Relaxed structures from a DFT study of ZnO (P63mc) with Hf on 6.25% of the Zn sites (2.6×10²¹ cm⁻³); periodic array of neutral dopants, at the undoped r2SCAN lattice

They can include metastable forms, forms that only their symmetry keeps from distorting, and reference structures, such as a clean host or a free molecule. Many lattices were held, and may come from another functional.

A doped cell (HfZn15O16), relaxed in r2SCAN on the undoped crystal's lattice:
{"group": "P3m1", "cell": {"a": 6.471, "c": 10.423}, "sites": [["Hf", "1c", "2/3", "1/3", 0.9885], ["O", "1b", "1/3", "2/3", 0.4388], ["O", "1b", "1/3", "2/3", 0.9379], ["O", "1c", "2/3", "1/3", 0.176], ["O", "1c", "2/3", "1/3", 0.7046], ["O", "3d", 0.1658, 0.3315, 0.1909], ["O", "3d", 0.1683, 0.3366, 0.6878], ["O", "3d", 0.3296, 0.1648, 0.9372], ["O", "3d", 0.3376, 0.1688, 0.443], ["Zn", "1b", "1/3", "2/3", 0.2514], ["Zn", "1b", "1/3", "2/3", 0.7481], ["Zn", "1c", "2/3", "1/3", 0.5074], ["Zn", "3d", 0.1681, 0.3361, 0.4974], ["Zn", "3d", 0.1703, 0.3406, 0.0047], ["Zn", "3d", 0.3236, 0.1618, 0.7372], ["Zn", "3d", 0.3275, 0.1637, 0.2567]]}
